Relaxed structures: NbHfTe4

The amount of As in NbHfTe4 was varied, by putting it in place of one Te atom (next to 3 Nb) in cells of 24 and 6 atoms. In each cell the atoms and the lattice relaxed.

As substituting for Te (next to 3 Nb) in NbHfTe4 (P-6m2), 6.25% As, relaxed in rev-vdW-DF2 (VASP):
{"group": "P3m1", "cell": {"a": 7.575, "c": 13.912}, "sites": [["As", "1a", 0, 0, 0.9218], ["Hf", "1a", 0, 0, 0.501], ["Hf", "3d", 0.5001, 0.0001, 0.4971], ["Nb", "1b", "1/3", "2/3", 0.9991], ["Nb", "3d", 0.3662, 0.1831, 0.9989], ["Te", "1a", 0, 0, 0.1162], ["Te", "1b", "1/3", "2/3", 0.363], ["Te", "1b", "1/3", "2/3", 0.6316], ["Te", "3d", 0.0019, 0.501, 0.1315], ["Te", "3d", 0.0031, 0.5016, 0.8657], ["Te", "3d", 0.3312, 0.1656, 0.3631], ["Te", "3d", 0.3345, 0.1673, 0.6327]]}

As substituting for Te (next to 3 Nb) in NbHfTe4 (P-6m2), 25% As, relaxed in rev-vdW-DF2 (VASP) (doubtful):
6
Lattice="3.8233 0 0 -1.9117 3.3111 0 0 0 13.2621" pbc="T T T"
Te -0.98 2.778 1.402
Te -0.98 2.778 5.047
Hf 0.931 1.675 6.868
Te -0.98 2.778 8.717
As -0.98 2.778 11.529
Nb 2.843 0.571 12.877
